Relaxed structures: RhIn6

The amount of Zn in RhIn6 was varied, by putting it in place of one In atom (site 1 of 3) in cells of 42, 28 and 14 atoms. In each cell the atoms and the lattice relaxed.

RhIn6 (P4/mmm), relaxed in LDA (VASP) (doubtful: the k-mesh, or the interpolation on it, may be too coarse):
{"group": "P4/mmm", "cell": {"a": 4.51, "c": 7.822}, "sites": [["In", "1b", 0, 0, 0.5], ["In", "1d", 0.5, 0.5, 0.5], ["In", "4i", 0, 0.5, 0.1945], ["Rh", "1a", 0, 0, 0]]}

RhIn6 (P4/mmm), relaxed in r2SCAN+SOC (our DFT code) (doubtful: the k-mesh, or the interpolation on it, may be too coarse):
{"group": "P4/mmm", "cell": {"a": 4.565, "c": 8.046}, "sites": [["In", "1b", 0, 0, 0.5], ["In", "1d", 0.5, 0.5, 0.5], ["In", "4i", 0, 0.5, 0.1919], ["Rh", "1a", 0, 0, 0]]}

RhIn6 (P4/mmm), relaxed in HSE06 (our DFT code) (doubtful: the k-mesh, or the interpolation on it, may be too coarse):
{"group": "P4/mmm", "cell": {"a": 4.606, "c": 7.94}, "sites": [["In", "1b", 0, 0, 0.5], ["In", "1d", 0.5, 0.5, 0.5], ["In", "4i", 0, 0.5, 0.192], ["Rh", "1a", 0, 0, 0]]}

Zn substituting for In (site 1 of 3) in RhIn6 (P4/mmm), 2.78% Zn, relaxed in r2SCAN (our DFT code):
{"group": "C2/m", "cell": {"a": 12.755, "b": 15.979, "c": 10.285, "beta": 108.1}, "sites": [["In", "2b", 0, 0.5, 0], ["In", "4h", 0, 0.154, 0.5], ["In", "4h", 0, 0.3471, 0.5], ["In", "4i", 0.0764, 0, 0.3067], ["In", "4i", 0.0852, 0.5, 0.3357], ["In", "4i", 0.1603, 0, 0.6498], ["In", "4i", 0.1682, 0.5, 0.6707], ["In", "4i", 0.2322, 0, 0.9918], ["In", "8j", 0.0816, 0.1555, 0.8361], ["In", "8j", 0.0854, 0.3488, 0.8328], ["In", "8j", 0.1633, 0.155, 0.1622], ["In", "8j", 0.1698, 0.3491, 0.1682], ["In", "8j", 0.2487, 0.1537, 0.498], ["Rh", "4g", 0, 0.257, 0], ["Rh", "8j", 0.1668, 0.2505, 0.6673], ["Zn", "2a", 0, 0, 0]]}

Zn substituting for In (site 1 of 3) in RhIn6 (P4/mmm), 2.78% Zn, relaxed in PBEsol (our DFT code):
{"group": "C2/m", "cell": {"a": 12.698, "b": 15.72, "c": 10.292, "beta": 108.47}, "sites": [["In", "2b", 0, 0.5, 0], ["In", "4h", 0, 0.1526, 0.5], ["In", "4h", 0, 0.3478, 0.5], ["In", "4i", 0.0771, 0, 0.3105], ["In", "4i", 0.0844, 0.5, 0.3356], ["In", "4i", 0.1622, 0, 0.6545], ["In", "4i", 0.1683, 0.5, 0.6692], ["In", "4i", 0.2335, 0, 0.9943], ["In", "8j", 0.0811, 0.1547, 0.8358], ["In", "8j", 0.0858, 0.3496, 0.833], ["In", "8j", 0.1632, 0.1539, 0.1618], ["In", "8j", 0.1696, 0.3504, 0.1684], ["In", "8j", 0.2481, 0.153, 0.497], ["Rh", "4g", 0, 0.2573, 0], ["Rh", "8j", 0.1669, 0.2501, 0.6675], ["Zn", "2a", 0, 0, 0]]}

Zn substituting for In (site 1 of 3) in RhIn6 (P4/mmm), 2.78% Zn, relaxed in HSE06 (our DFT code):
{"group": "C2/m", "cell": {"a": 12.804, "b": 15.948, "c": 10.323, "beta": 108.12}, "sites": [["In", "2b", 0, 0.5, 0], ["In", "4h", 0, 0.1543, 0.5], ["In", "4h", 0, 0.3466, 0.5], ["In", "4i", 0.0773, 0, 0.311], ["In", "4i", 0.0844, 0.5, 0.3352], ["In", "4i", 0.1621, 0, 0.6535], ["In", "4i", 0.168, 0.5, 0.6697], ["In", "4i", 0.2342, 0, 0.9938], ["In", "8j", 0.0816, 0.1552, 0.8359], ["In", "8j", 0.0854, 0.3479, 0.8329], ["In", "8j", 0.1634, 0.1551, 0.1625], ["In", "8j", 0.1694, 0.3483, 0.1681], ["In", "8j", 0.2488, 0.154, 0.4978], ["Rh", "4g", 0, 0.2565, 0], ["Rh", "8j", 0.1668, 0.2502, 0.6672], ["Zn", "2a", 0, 0, 0]]}

Zn substituting for In (site 1 of 3) in RhIn6 (P4/mmm), 4.17% Zn, relaxed in r2SCAN (our DFT code):
{"group": "I4/mmm", "cell": {"a": 9.119, "c": 15.896}, "sites": [["In", "2b", 0, 0, 0.5], ["In", "4c", 0, 0.5, 0], ["In", "8h", 0.2332, 0.2332, 0], ["In", "16n", 0, 0.2443, 0.1557], ["In", "16n", 0, 0.2541, 0.35], ["Rh", "4d", 0, 0.5, 0.25], ["Rh", "4e", 0, 0, 0.2582], ["Zn", "2a", 0, 0, 0]]}

Zn substituting for In (site 1 of 3) in RhIn6 (P4/mmm), 4.17% Zn, relaxed in PBEsol (our DFT code):
{"group": "I4/mmm", "cell": {"a": 9.071, "c": 15.722}, "sites": [["In", "2b", 0, 0, 0.5], ["In", "4c", 0, 0.5, 0], ["In", "8h", 0.2339, 0.2339, 0], ["In", "16n", 0, 0.2444, 0.1554], ["In", "16n", 0, 0.254, 0.3509], ["Rh", "4d", 0, 0.5, 0.25], ["Rh", "4e", 0, 0, 0.2584], ["Zn", "2a", 0, 0, 0]]}

Zn substituting for In (site 1 of 3) in RhIn6 (P4/mmm), 4.17% Zn, relaxed in HSE06 (our DFT code):
{"group": "I4/mmm", "cell": {"a": 9.15, "c": 15.882}, "sites": [["In", "2b", 0, 0, 0.5], ["In", "4c", 0, 0.5, 0], ["In", "8h", 0.2357, 0.2357, 0], ["In", "16n", 0, 0.2449, 0.1556], ["In", "16n", 0, 0.2534, 0.3488], ["Rh", "4d", 0, 0.5, 0.25], ["Rh", "4e", 0, 0, 0.2569], ["Zn", "2a", 0, 0, 0]]}

Zn substituting for In (site 1 of 3) in RhIn6 (P4/mmm), 8.33% Zn, relaxed in r2SCAN (our DFT code) (doubtful: the k-mesh, or the interpolation on it, may be too coarse):
{"group": "I4/mmm", "cell": {"a": 6.472, "c": 15.44}, "sites": [["In", "2b", 0, 0, 0.5], ["In", "4c", 0, 0.5, 0], ["In", "16m", 0.2445, 0.2445, 0.1505], ["Rh", "4e", 0, 0, 0.2557], ["Zn", "2a", 0, 0, 0]]}

Zn substituting for In (site 1 of 3) in RhIn6 (P4/mmm), 8.33% Zn, relaxed in PBEsol (our DFT code) (doubtful: the k-mesh, or the interpolation on it, may be too coarse):
{"group": "I4/mmm", "cell": {"a": 6.434, "c": 15.314}, "sites": [["In", "2b", 0, 0, 0.5], ["In", "4c", 0, 0.5, 0], ["In", "16m", 0.2444, 0.2444, 0.1501], ["Rh", "4e", 0, 0, 0.2557], ["Zn", "2a", 0, 0, 0]]}

Zn substituting for In (site 1 of 3) in RhIn6 (P4/mmm), 8.33% Zn, relaxed in LDA (VASP) (doubtful: the k-mesh, or the interpolation on it, may be too coarse):
{"group": "I4/mmm", "cell": {"a": 6.367, "c": 15.153}, "sites": [["In", "2b", 0, 0, 0.5], ["In", "4c", 0, 0.5, 0], ["In", "16m", 0.2439, 0.2439, 0.1497], ["Rh", "4e", 0, 0, 0.2564], ["Zn", "2a", 0, 0, 0]]}

Zn substituting for In (site 1 of 3) in RhIn6 (P4/mmm), 8.33% Zn, relaxed in r2SCAN+SOC (our DFT code) (doubtful: the k-mesh, or the interpolation on it, may be too coarse):
{"group": "I4/mmm", "cell": {"a": 6.469, "c": 15.434}, "sites": [["In", "2b", 0, 0, 0.5], ["In", "4c", 0, 0.5, 0], ["In", "16m", 0.2444, 0.2444, 0.1505], ["Rh", "4e", 0, 0, 0.2557], ["Zn", "2a", 0, 0, 0]]}

Zn substituting for In (site 1 of 3) in RhIn6 (P4/mmm), 8.33% Zn, relaxed in HSE06 (our DFT code) (doubtful: the k-mesh, or the interpolation on it, may be too coarse):
{"group": "I4/mmm", "cell": {"a": 6.492, "c": 15.461}, "sites": [["In", "2b", 0, 0, 0.5], ["In", "4c", 0, 0.5, 0], ["In", "16m", 0.2454, 0.2454, 0.1512], ["Rh", "4e", 0, 0, 0.2546], ["Zn", "2a", 0, 0, 0]]}
